Relaxed structures: RbCl2F

Films of RbCl2F with (010) faces were cut to different thicknesses. Each has the bulk's composition, and bare surfaces. Indices refer to the conventional cell of the ordered crystal (Cm). The in-plane lattice was held at the bulk's, and all atoms relaxed.

RbCl2F (Cm), relaxed in HSE06:
{"group": "Cm", "cell": {"a": 8.252, "b": 4.639, "c": 7.209, "beta": 107.73}, "sites": [["Cl", "2a", 0.0342, 0.5, 0.6258], ["Cl", "2a", 0.4145, 0, 0.326], ["F", "2a", 0.1516, 0.5, 0.9296], ["Rb", "2a", 0.4965, 0.5, 0.9954]]}

The (010) surface of RbCl2F (Cm), 4.6 Å film, relaxed in r2SCAN:
8
Lattice="6.7495 0.1123 0 -2.2019 8.0283 0 0 0 15.3063" pbc="T T F"
Cl 4.319 1.04 5.801
Cl 0.55 7.769 6.571
Rb 5.089 4.165 6.942
F -0.92 6.558 7.243
F 0.181 2.544 8.063
Rb 6.19 0.151 8.364
Cl 1.651 3.754 8.736
Cl 3.218 5.054 9.506

The (010) surface of RbCl2F (Cm), 4.6 Å film, relaxed in PBEsol:
8
Lattice="6.6999 0.059 0 -2.2493 8.0377 0 0 0 15.3063" pbc="T T F"
Cl 4.28 1.061 5.777
Cl 0.48 7.766 6.495
Rb 5.03 4.08 7.07
F -0.97 6.534 7.12
Rb 6.154 0.061 8.236
F 0.155 2.515 8.186
Cl 1.605 3.747 8.811
Cl 3.155 5.08 9.529

The (010) surface of RbCl2F (Cm), 4.6 Å film, relaxed in HSE06:
8
Lattice="7.2611 -0.0506 0 -2.559 7.8145 0 0 0 15.3063" pbc="T T F"
Cl 4.718 0.672 5.851
Cl 0.386 7.508 6.49
Rb 5.48 3.941 6.825
F -1.317 6.55 7.086
F -0.037 2.643 8.221
Rb 6.76 0.034 8.482
Cl 1.665 3.601 8.816
Cl 3.438 4.579 9.456

The (010) surface of RbCl2F (Cm), 6.9 Å film, relaxed in r2SCAN:
12
Lattice="6.7495 0.1123 0 -2.2019 8.0283 0 0 0 17.6127" pbc="T T F"
Cl 4.402 0.94 6.225
Rb 5.526 4.091 6.546
Cl 0.445 7.72 6.583
F -1.165 6.562 6.904
Rb 6.629 0.203 8.806
F -0.369 2.824 8.806
Cl 1.42 3.889 8.806
Cl 3.223 5.024 8.806
F -1.165 6.562 10.708
Cl 0.445 7.72 11.03
Rb 5.526 4.091 11.067
Cl 4.402 0.94 11.388

The (010) surface of RbCl2F (Cm), 6.9 Å film, relaxed in PBEsol:
12
Lattice="6.6999 0.059 0 -2.2493 8.0377 0 0 0 17.6127" pbc="T T F"
Cl 4.401 0.914 6.171
Rb 5.42 4.063 6.58
Cl 0.4 7.725 6.559
F -1.197 6.579 6.91
Rb 6.551 0.122 8.806
F -0.405 2.801 8.806
Cl 1.352 3.835 8.806
Cl 3.163 4.965 8.806
F -1.197 6.579 10.703
Rb 5.42 4.063 11.033
Cl 0.4 7.725 11.053
Cl 4.401 0.914 11.442

The (010) surface of RbCl2F (Cm), 6.9 Å film, relaxed in HSE06:
12
Lattice="7.2611 -0.0506 0 -2.559 7.8145 0 0 0 17.6127" pbc="T T F"
Cl 4.741 0.633 6.044
Rb 5.856 3.902 6.546
Cl 0.334 7.487 6.473
F -1.424 6.534 6.878
Rb 7.087 0.038 8.806
F -0.503 2.834 8.806
Cl 1.435 3.675 8.806
Cl 3.326 4.543 8.806
F -1.424 6.534 10.735
Rb 5.856 3.902 11.067
Cl 0.334 7.487 11.14
Cl 4.741 0.633 11.569

The (010) surface of RbCl2F (Cm), 9.2 Å film, relaxed in r2SCAN:
16
Lattice="6.7495 0.1123 0 -2.2019 8.0283 0 0 0 19.919" pbc="T T F"
Cl 4.559 0.794 6.109
Cl 0.612 7.603 6.596
Rb 5.276 4.042 6.653
F -0.989 6.47 7.023
Rb -0.013 0.131 8.722
F -0.404 2.834 8.828
Cl 1.354 3.934 8.866
Cl 3.136 5.113 8.954
Cl 4.237 1.099 10.965
F -1.505 6.848 11.091
Cl 0.253 7.948 11.053
Rb -1.113 4.145 11.197
F 0.112 2.456 12.896
Cl 1.713 3.589 13.323
Rb 4.175 8.056 13.266
Cl 3.458 4.808 13.81

The (010) surface of RbCl2F (Cm), 9.2 Å film, relaxed in PBEsol:
16
Lattice="6.6999 0.059 0 -2.2493 8.0377 0 0 0 19.919" pbc="T T F"
Cl 4.509 0.902 6.012
Cl 0.55 7.707 6.541
Rb 5.398 4.042 6.697
F -1.01 6.551 7.002
Rb 6.522 0.116 8.669
Cl 3.096 4.949 8.843
F -0.46 2.769 8.922
Cl 1.284 3.808 8.88
F -1.585 6.788 10.997
Cl 0.159 7.827 11.039
Cl 4.221 0.93 11.076
Rb 5.397 4.135 11.25
F 0.114 2.532 12.917
Rb 4.274 8.061 13.222
Cl 1.675 3.688 13.378
Cl 3.384 4.921 13.907

The (010) surface of RbCl2F (Cm), 9.2 Å film, relaxed in HSE06:
16
Lattice="7.2611 -0.0506 0 -2.559 7.8145 0 0 0 19.919" pbc="T T F"
Cl 4.887 0.529 5.975
Cl 0.491 7.399 6.473
Rb 5.673 3.847 6.618
F -1.264 6.466 6.94
Rb -0.043 0.143 8.714
F -0.54 2.84 8.818
Cl 1.375 3.726 8.838
Cl 3.252 4.629 8.88
Cl 4.532 0.722 11.039
F -1.819 6.747 11.101
Cl 0.095 7.634 11.081
Rb -1.322 4.05 11.205
F 0.016 2.559 12.979
Rb 4.394 7.754 13.301
Cl 1.771 3.492 13.446
Cl 3.607 4.436 13.944

The (010) surface of RbCl2F (Cm), 11.5 Å film, relaxed in r2SCAN:
20
Lattice="6.7495 0.1123 0 -2.2019 8.0283 0 0 0 22.2253" pbc="T T F"
Cl 4.381 0.871 6.108
Rb -1.052 3.872 6.606
Cl 0.543 7.599 6.764
F -0.958 6.395 7.334
Cl 3.316 4.907 8.673
Rb 6.434 0.156 8.804
Cl 1.506 3.785 8.802
F -0.3 2.764 8.905
Cl 2.325 0.053 11.113
Cl 4.092 1.262 11.113
Rb -0.996 4.289 11.113
F -1.609 6.933 11.113
F -0.3 2.764 13.32
Rb 6.434 0.156 13.422
Cl 1.506 3.785 13.423
Cl 3.316 4.907 13.553
F -0.958 6.395 14.891
Cl 0.543 7.599 15.461
Rb -1.052 3.872 15.619
Cl 4.381 0.871 16.117

The (010) surface of RbCl2F (Cm), 11.5 Å film, relaxed in PBEsol:
20
Lattice="6.6999 0.059 0 -2.2493 8.0377 0 0 0 22.2253" pbc="T T F"
Cl 4.47 0.856 6.062
Rb 5.546 3.994 6.623
Cl 0.532 7.651 6.635
F -1.013 6.488 7.141
Cl 3.204 4.906 8.681
Rb 6.469 0.089 8.766
Cl 1.391 3.779 8.797
F -0.367 2.76 8.889
Cl 4.158 1.035 11.113
Rb 5.524 4.247 11.113
F -1.642 6.868 11.113
Cl 0.094 7.93 11.113
F -0.367 2.76 13.336
Cl 1.391 3.779 13.428
Rb 6.469 0.089 13.46
Cl 3.204 4.906 13.544
F -1.013 6.488 15.084
Rb 5.546 3.994 15.602
Cl 0.532 7.651 15.59
Cl 4.47 0.856 16.163

The (010) surface of RbCl2F (Cm), 11.5 Å film, relaxed in HSE06:
20
Lattice="7.2611 -0.0506 0 -2.559 7.8145 0 0 0 22.2253" pbc="T T F"
Cl 4.838 0.547 5.943
Cl 0.473 7.396 6.512
Rb 5.92 3.826 6.558
F -1.251 6.439 7.044
Cl 1.468 3.646 8.747
Cl 3.356 4.519 8.666
Rb 7.068 0.019 8.752
F -0.465 2.801 8.827
Cl 4.471 0.779 11.113
Rb -1.247 4.137 11.113
F -1.88 6.786 11.113
Cl 0.034 7.691 11.113
F -0.465 2.801 13.398
Rb 7.068 0.019 13.473
Cl 1.468 3.646 13.478
Cl 3.356 4.519 13.559
F -1.251 6.439 15.181
Rb 5.92 3.826 15.668
Cl 0.473 7.396 15.714
Cl 4.838 0.547 16.283
